Relaxed structures: MoSi2

In MoSi2, every Si atom was replaced by C, Sn or Pb. Each began in the structure of MoSi2, and the atoms and the lattice relaxed within its symmetry.

MoSi2 (P6222), relaxed in optB88-vdW (VASP):
{"group": "P6_222", "cell": {"a": 4.637, "c": 6.621}, "sites": [["Mo", "3d", 0, 0.5, "1/6"], ["Si", "6j", 0.1641, 0.3281, 0.5]]}

MoC2 (P6222), unstable to distortion according to a learned potential, relaxed in PBE (our DFT code):
{"group": "P6_222", "cell": {"a": 4.09, "c": 5.458}, "sites": [["C", "6j", 0.1528, 0.3055, 0.5], ["Mo", "3d", 0, 0.5, "1/6"]]}

MoC2 (P6222), unstable to distortion according to a learned potential, relaxed in r2SCAN (our DFT code):
{"group": "P6_222", "cell": {"a": 4.09, "c": 5.439}, "sites": [["C", "6j", 0.1531, 0.3062, 0.5], ["Mo", "3d", 0, 0.5, "1/6"]]}

MoSn2 (P6222), relaxed in PBE (our DFT code):
{"group": "P6_222", "cell": {"a": 5.254, "c": 7.493}, "sites": [["Mo", "3d", 0, 0.5, "1/6"], ["Sn", "6j", 0.1695, 0.339, 0.5]]}

MoPb2 (P6222), relaxed in PBE (our DFT code):
{"group": "P6_222", "cell": {"a": 5.562, "c": 7.622}, "sites": [["Mo", "3d", 0, 0.5, "1/6"], ["Pb", "6j", 0.1726, 0.3452, 0.5]]}

MoPb2 (P6222), relaxed in optB88-vdW (VASP):
{"group": "P6_222", "cell": {"a": 5.551, "c": 7.627}, "sites": [["Mo", "3d", 0, 0.5, "1/6"], ["Pb", "6j", 0.1726, 0.3452, 0.5]]}

MoPb2 (P6222), relaxed in r2SCAN (our DFT code):
{"group": "P6_222", "cell": {"a": 5.507, "c": 7.569}, "sites": [["Mo", "3d", 0, 0.5, "1/6"], ["Pb", "6j", 0.1723, 0.3446, 0.5]]}
